LiAgCl2 (I41/amd)

This crystal was built from LiAgF2 (I41/amd) by replacing F by Cl.

Structure relaxed by LDA in the program VASP. Also run on that structure: r2SCAN (GPAW). Relaxed separately: the machine-learned potential PET-MAD-S 1.6.

Computing times, on virtual CPUs of a shared server
Method | k-points | One run
LDA (VASP) | 6×6×6 | not given
r2SCAN (GPAW) | 6×6×6 | 9.3 min on 2 CPUs
PET-MAD-S 1.6 | n/a | under 1 s on 1 CPU
One run is the wall time to compute the 8-atom cell from scratch, at fixed geometry with those k-points, plus any analysis of its bands, orbitals and charges, which differs between methods.

In LDA, the valence edge lies off the points of symmetry and was only roughly located, which at times puts the hole mass 10% or more off.

Band gap (eV): LDA gives 1.38, r2SCAN gives 2.17
Formation energy (eV/atom): LDA gives −1.247, PET-MAD-S 1.6 gives −1.352
Volume per atom (Å³): LDA gives 17.74, PET-MAD-S 1.6 gives 19.61
Bulk modulus (GPa): PET-MAD-S 1.6 gives 41
Harmonic-mean electron mass (m_e): LDA gives 0.372
Harmonic-mean hole mass (m_e): LDA gives 0.60

In LDA the gap is indirect; the valence edge is mainly Ag d and Cl p; the conduction edge is mainly Ag s and Cl s.

At 0 K, PET-MAD-S 1.6 finds no imaginary vibration in a supercell of 64 atoms.

{"space_group": "I41/amd (No. 141, origin choice 1)", "abc_angstrom": [5.209, 5.209, 10.461], "angles": [90, 90, 90], "sites": [["Li", "4b", 0, 0, 0.5], ["Cl", "8e", 0, 0, 0.2646], ["Ag", "4a", 0, 0, 0]]}

Li has 6 Cl at 2.46 to 2.61 Å; Ag has 6 Cl at 2.61 to 2.77 Å.